Trigonal Pb4SiC5 from first principles

This crystal was derived from Ge4SiC5 (R3m; itself made from C by substitution) by replacing Ge by Pb.

The geometry is from r2SCAN+rVV10 (VASP, 520 eV cutoff) under symmetry constraints. Single-point runs followed with the hybrid HSE06 (VASP).

Computing times, on virtual CPUs of a shared Intel Xeon server
Method | k-points | One run
r2SCAN+rVV10 (VASP) | 10×10×10 | 3.2 min on 8 CPUs
TPSS (VASP) | 10×10×10 | 9.6 min on 2 CPUs
MN15-L (VASP) | 10×10×10 | 12 min on 16 CPUs
HSE06 (VASP) | 10×10×10 | 4.4 h on 16 CPUs
One run is the wall time to compute the 10-atom cell from scratch, at fixed geometry with those k-points, plus any analysis of its bands, orbitals and charges, which differs between methods. HSE06 (VASP) takes its exact exchange from every second k-point along each axis.

A machine-learned potential finds that this structure, once disturbed, distorts and gains at least 531 meV per atom. The formation energy's elemental references include diamond-cubic C. HSE06 tends to make a metal's bands too wide and its moments too large, so a GGA is often nearer to measurement. The density of states is a broadened average over interpolated bands, and can be 20% or more from the value at the Fermi level itself.

The crystal is trigonal (R3m). Its primitive cell in JSON:
{"lattice_angstrom": [[-3.2823, 0.0, 0.0], [1.6412, -2.8426, 0.0], [1.6412, 0.9475, 19.11]], "species": ["C", "C", "C", "C", "C", "Si", "Pb", "Pb", "Pb", "Pb"], "fractional": [[0.2714, 0.6357, 0.9071], [0.2266, 0.6133, 0.8399], [0.4289, 0.2144, 0.6433], [0.7696, 0.3848, 0.1545], [0.0946, 0.0473, 0.1419], [0.6253, 0.8127, 0.438], [0.9944, 0.9972, 0.9915], [0.5093, 0.2547, 0.764], [0.7224, 0.8612, 0.5837], [0.8575, 0.4287, 0.2862]]}

Property | Method and value
Formation energy (eV/atom) | r2SCAN+rVV10 gives 1.612
Volume per atom (Å³) | r2SCAN+rVV10 gives 17.83
Density of states at E_F (states/eV per atom) | r2SCAN+rVV10 gives 0.37, HSE06 gives 0.28

It has no band gap in r2SCAN+rVV10, and the states at the Fermi level are mainly C p and Pb p. It has none in HSE06 either.

In r2SCAN+rVV10 it is unstable against its elements.